Crystal record: Ga8S8TeSe3 (Pmm2)

Ga8S8TeSe3 was derived from Ga2S2Te (I41md) by replacing 75% of the Te by Se in an ordered pattern.

How was it computed?
HSE06: hybrid DFT (VASP), gave the structure
G0W0@r2SCAN: many-body GW (VASP), at the HSE06 geometry

Computing times, on virtual CPUs of a shared AMD EPYC server
Method | k-points | One run
HSE06 (VASP) | 2×2×2 | not given
r2SCAN (VASP) | 3×3×2 | not given
r2SCAN+D3(BJ) (GPAW) | 3×3×2 | 9.3 min on 2 CPUs
CAM-B3LYP (VASP) | 2×2×1 | not given
G0W0@r2SCAN (VASP) | 2×2×2 | not given
evGW0@r2SCAN (VASP) | 2×2×2 | not given
One run is the wall time to compute the 20-atom cell from scratch, at fixed geometry with those k-points, plus any analysis of its bands, orbitals and charges, which differs between methods. Semilocal runs correct the energies, forces and stresses of HSE06 (VASP) for a coarse k-mesh, and a single run's time leaves them out.

The G0W0@r2SCAN gap is rough, as its basis and k-mesh aren't fully converged. Spin-orbit coupling is left out of the properties listed below, though the crystal holds Te. The formation energy's elemental references include the S8 molecule. The HSE06 k-mesh is coarse, which can put its gap about 0.1 eV off.

Where are the atoms?
data_Ga8S8TeSe3
_symmetry_space_group_name_H-M 'Pmm2'
_symmetry_Int_Tables_number 25
_cell_length_a 6.926
_cell_length_b 7.015
_cell_length_c 10.475
_cell_angle_alpha 90
_cell_angle_beta 90
_cell_angle_gamma 90
loop_
_atom_site_label
_atom_site_fract_x
_atom_site_fract_y
_atom_site_fract_z
S1 0 0.2584 0.2153
S2 0.5 0.2421 0.7168
S3 0.2572 0.5 0.4654
S4 0.2464 0 0.9686
Ga1 0 0.2238 0.9975
Ga2 0.5 0.2712 0.4988
Ga3 0.229 0.5 0.2471
Ga4 0.2722 0 0.7505
Se1 0 0 0.6159
Se2 0.5 0.5 0.1118
Se3 0.5 0 0.3655
Te1 0 0.5 0.8402

What does the calculation predict?
Band gap (eV): HSE06 gives 3.10, G0W0@r2SCAN gives 3.72
Formation energy (eV/atom): HSE06 gives −0.735
Volume per atom (Å³): HSE06 gives 25.45

In HSE06 the gap is indirect. The self-consistent evGW0@r2SCAN in the program VASP gives a band gap of 3.91 eV. CAM-B3LYP typically makes a semiconductor's gap 2.5 eV too wide. The hybrid CAM-B3LYP in the program VASP disagrees on the band gap, giving 5.91 eV. PBEsol in the program GPAW disagrees on the band gap, giving 1.99 eV.

What is known of its stability?
At 0 K, the machine-learned potential PET-OMat-S finds no imaginary vibration in a supercell of 80 atoms.